Relaxed structures: Al4P2AsSb

Hydrostatic pressure was applied to Al4P2AsSb. The atoms and the lattice relaxed at each pressure.

Al4P2AsSb (Pmm2), relaxed in PBE+D3 (CP2K):
{"group": "Pmm2", "cell": {"a": 4.036, "b": 8.084, "c": 5.703}, "sites": [["Al", "1a", 0, 0, 0.25], ["Al", "1b", 0, 0.5, 0.2884], ["Al", "2h", 0.5, 0.2355, 0.7315], ["As", "1c", 0.5, 0, 0.0005], ["P", "2g", 0, 0.2411, 0.4996], ["Sb", "1d", 0.5, 0.5, 0.999]]}

Al4P2AsSb (Pmm2), at 1.5 GPa, relaxed in PBE (VASP):
{"group": "Pmm2", "cell": {"a": 4.027, "b": 8.068, "c": 5.693}, "sites": [["Al", "1a", 0, 0, 0.2503], ["Al", "1b", 0, 0.5, 0.2891], ["Al", "2h", 0.5, 0.2355, 0.731], ["As", "1c", 0.5, 0, 0.0007], ["P", "2g", 0, 0.2411, 0.4996], ["Sb", "1d", 0.5, 0.5, 0.9987]]}

Al4P2AsSb (Pmm2), at 1.5 GPa, relaxed in PBE+D3 (CP2K):
{"group": "Pmm2", "cell": {"a": 4.008, "b": 8.03, "c": 5.664}, "sites": [["Al", "1a", 0, 0, 0.2499], ["Al", "1b", 0, 0.5, 0.289], ["Al", "2h", 0.5, 0.2354, 0.7312], ["As", "1c", 0.5, 0, 0.0007], ["P", "2g", 0, 0.241, 0.4996], ["Sb", "1d", 0.5, 0.5, 0.9988]]}

Al4P2AsSb (Pmm2), at 3 GPa, relaxed in PBE (VASP):
{"group": "Pmm2", "cell": {"a": 4.001, "b": 8.017, "c": 5.655}, "sites": [["Al", "1a", 0, 0, 0.2502], ["Al", "1b", 0, 0.5, 0.2898], ["Al", "2h", 0.5, 0.2354, 0.7308], ["As", "1c", 0.5, 0, 0.0009], ["P", "2g", 0, 0.2409, 0.4995], ["Sb", "1d", 0.5, 0.5, 0.9986]]}

Al4P2AsSb (Pmm2), at 3 GPa, relaxed in PBEsol (GPAW):
{"group": "Pmm2", "cell": {"a": 3.974, "b": 7.962, "c": 5.611}, "sites": [["Al", "1a", 0, 0, 0.2498], ["Al", "1b", 0, 0.5, 0.2888], ["Al", "2h", 0.5, 0.2358, 0.7314], ["As", "1c", 0.5, 0, 0.0011], ["P", "2g", 0, 0.241, 0.4995], ["Sb", "1d", 0.5, 0.5, 0.9984]]}

Al4P2AsSb (Pmm2), at 3 GPa, relaxed in PBE+D3 (CP2K):
{"group": "Pmm2", "cell": {"a": 3.983, "b": 7.98, "c": 5.628}, "sites": [["Al", "1a", 0, 0, 0.2497], ["Al", "1b", 0, 0.5, 0.2896], ["Al", "2h", 0.5, 0.2353, 0.731], ["As", "1c", 0.5, 0, 0.001], ["P", "2g", 0, 0.2408, 0.4995], ["Sb", "1d", 0.5, 0.5, 0.9986]]}

Al4P2AsSb (Pmm2), at 6 GPa, relaxed in PBE (VASP):
{"group": "Pmm2", "cell": {"a": 3.956, "b": 7.928, "c": 5.588}, "sites": [["Al", "1a", 0, 0, 0.2499], ["Al", "1b", 0, 0.5, 0.291], ["Al", "2h", 0.5, 0.2352, 0.7304], ["As", "1c", 0.5, 0, 0.0013], ["P", "2g", 0, 0.2406, 0.4994], ["Sb", "1d", 0.5, 0.5, 0.9982]]}

Al4P2AsSb (Pmm2), at 6 GPa, relaxed in PBEsol (GPAW):
{"group": "Pmm2", "cell": {"a": 3.931, "b": 7.879, "c": 5.547}, "sites": [["Al", "1a", 0, 0, 0.2495], ["Al", "1b", 0, 0.5, 0.2899], ["Al", "2h", 0.5, 0.2356, 0.7311], ["As", "1c", 0.5, 0, 0.0014], ["P", "2g", 0, 0.2407, 0.4994], ["Sb", "1d", 0.5, 0.5, 0.9981]]}

Al4P2AsSb (Pmm2), at 6 GPa, relaxed in PBE+D3 (CP2K):
{"group": "Pmm2", "cell": {"a": 3.939, "b": 7.892, "c": 5.563}, "sites": [["Al", "1a", 0, 0, 0.2495], ["Al", "1b", 0, 0.5, 0.2906], ["Al", "2h", 0.5, 0.2351, 0.7306], ["As", "1c", 0.5, 0, 0.0014], ["P", "2g", 0, 0.2406, 0.4994], ["Sb", "1d", 0.5, 0.5, 0.9983]]}
